Crystal record: In6Ga6TeS2Se9 (P31m)

In6Ga6TeS2Se9 was derived from In2Ga2SSe3 (P3m1; itself made from GaSe by substitution) by replacing 33.3% of the S by Te in an ordered pattern.

How was it computed?
Structure relaxed by PBE+D3(BJ) in the program VASP. Also run on that structure: the hybrid HSE06@PBE (GPAW). Relaxed separately: the machine-learned potential PET-OMAD-S+D3(BJ).

Computing times, on virtual CPUs of a shared server
Method | k-points | One run
PBE+D3(BJ) (VASP) | 4×4×1 | not given
r2SCAN+D3(BJ) (GPAW) | 4×4×1 | 13 min on 6 CPUs
HSE06@PBE (GPAW) | 2×2×1 | 91 s on 6 CPUs
PET-OMAD-S+D3(BJ) | n/a | under 1 s on 1 CPU
One run is the wall time to compute the 24-atom cell from scratch, at fixed geometry with those k-points, plus any analysis of its bands, orbitals and charges, which differs between methods.

Spin-orbit coupling is left out of the properties listed below, though the crystal holds Te. The formation energy's elemental references include the S8 molecule.

Where are the atoms?
Trigonal, P31m (No. 157), with a = 6.727 Å, c = 16.610 Å
Te 1a (0, 0, 0.9187)
S 2b (1/3, 2/3, 0.8981)
Ga 1a (0, 0, 0.1682), 2b (1/3, 2/3, 0.1694), 3c (0, 0.6633, 0.6666)
Se 3c (0, 0.6677, 0.4094), 1a (0, 0, 0.6006), 2b (1/3, 2/3, 0.5971), 3c (0, 0.6648, 0.1006)
In 3c (0, 0.6546, 0.8244), 1a (0, 0, 0.3260), 2b (1/3, 2/3, 0.3272)

What is known of its stability?
At 0 K, PET-OMAD-S+D3(BJ) finds no imaginary vibration at the zone centre. Its PBE+D3(BJ) energy of mixing from In2Ga2SSe3 and In2Ga2TeSe3 in the P3m1 structure is −4 meV/atom.

What does the calculation predict?
Method | Band gap (eV) | Formation energy (eV/atom) | Volume per atom (Å³) | Bulk modulus (GPa)
PBE+D3(BJ) | 0.54 | −0.487 | 27.12 | n/a
HSE06@PBE | 1.22 | n/a | n/a | n/a
PET-OMAD-S+D3(BJ) | n/a | −0.452 | 25.22 | 35

In PBE+D3(BJ) the gap is direct in this ordered cell; the conduction edge is mainly Ga s and Se s.